Relaxed structures: TiSi2GeO8

In TiSi2GeO8 at 12 GPa, every Ti atom was replaced by Zr or Hf. Each began in the structure of TiSi2GeO8, and the atoms and the lattice relaxed at 12 GPa within its symmetry.

TiSi2GeO8 (P-1), at 12 GPa, relaxed in LAK (VASP):
{"group": "P-1", "cell": {"a": 4.309, "b": 5.088, "c": 5.095, "alpha": 66.8, "beta": 89.43, "gamma": 89.62}, "sites": [["Ge", "1f", 0.5, 0, 0.5], ["O", "2i", 0.1845, 0.1288, 0.6692], ["O", "2i", 0.2047, 0.6703, 0.1313], ["O", "2i", 0.2916, 0.1641, 0.142], ["O", "2i", 0.3318, 0.6369, 0.6646], ["Si", "1a", 0, 0, 0], ["Si", "1e", 0.5, 0.5, 0], ["Ti", "1g", 0, 0.5, 0.5]]}

ZrSi2GeO8 (P-1), at 12 GPa, relaxed in r2SCAN (VASP):
{"group": "P-1", "cell": {"a": 4.359, "b": 5.134, "c": 5.139, "alpha": 68.95, "beta": 87.94, "gamma": 88.24}, "sites": [["Ge", "1f", 0.5, 0, 0.5], ["O", "2i", 0.1951, 0.116, 0.6844], ["O", "2i", 0.2155, 0.6871, 0.1173], ["O", "2i", 0.2734, 0.1721, 0.1507], ["O", "2i", 0.3543, 0.6356, 0.664], ["Si", "1a", 0, 0, 0], ["Si", "1e", 0.5, 0.5, 0], ["Zr", "1g", 0, 0.5, 0.5]]}

ZrSi2GeO8 (P-1), at 12 GPa, relaxed in PBEsol (VASP):
{"group": "P-1", "cell": {"a": 4.357, "b": 5.133, "c": 5.141, "alpha": 69.08, "beta": 87.91, "gamma": 88.33}, "sites": [["Ge", "1f", 0.5, 0, 0.5], ["O", "2i", 0.1961, 0.1175, 0.6842], ["O", "2i", 0.2167, 0.6881, 0.1189], ["O", "2i", 0.271, 0.174, 0.1514], ["O", "2i", 0.353, 0.6354, 0.6641], ["Si", "1a", 0, 0, 0], ["Si", "1e", 0.5, 0.5, 0], ["Zr", "1g", 0, 0.5, 0.5]]}

HfSi2GeO8 (P-1), at 12 GPa, relaxed in r2SCAN (VASP):
{"group": "P-1", "cell": {"a": 4.35, "b": 5.128, "c": 5.131, "alpha": 68.39, "beta": 88.33, "gamma": 88.59}, "sites": [["Ge", "1f", 0.5, 0, 0.5], ["Hf", "1g", 0, 0.5, 0.5], ["O", "2i", 0.1918, 0.1175, 0.6801], ["O", "2i", 0.2121, 0.6823, 0.1194], ["O", "2i", 0.2788, 0.1693, 0.1478], ["O", "2i", 0.3502, 0.6358, 0.6636], ["Si", "1a", 0, 0, 0], ["Si", "1e", 0.5, 0.5, 0]]}

HfSi2GeO8 (P-1), at 12 GPa, relaxed in PBEsol (VASP):
{"group": "P-1", "cell": {"a": 4.353, "b": 5.13, "c": 5.135, "alpha": 68.53, "beta": 88.3, "gamma": 88.65}, "sites": [["Ge", "1f", 0.5, 0, 0.5], ["Hf", "1g", 0, 0.5, 0.5], ["O", "2i", 0.192, 0.1181, 0.6796], ["O", "2i", 0.2125, 0.6829, 0.1202], ["O", "2i", 0.2775, 0.1705, 0.148], ["O", "2i", 0.3502, 0.6353, 0.6633], ["Si", "1a", 0, 0, 0], ["Si", "1e", 0.5, 0.5, 0]]}

HfSi2GeO8 (P-1), at 12 GPa, relaxed in LAK (VASP):
{"group": "P-1", "cell": {"a": 4.368, "b": 5.145, "c": 5.149, "alpha": 68.33, "beta": 88.5, "gamma": 88.33}, "sites": [["Ge", "1e", 0.5, 0.5, 0], ["Hf", "1g", 0, 0.5, 0.5], ["O", "2i", 0.1912, 0.6808, 0.1172], ["O", "2i", 0.2121, 0.1193, 0.6824], ["O", "2i", 0.2792, 0.1485, 0.1692], ["O", "2i", 0.3506, 0.6642, 0.636], ["Si", "1a", 0, 0, 0], ["Si", "1f", 0.5, 0, 0.5]]}
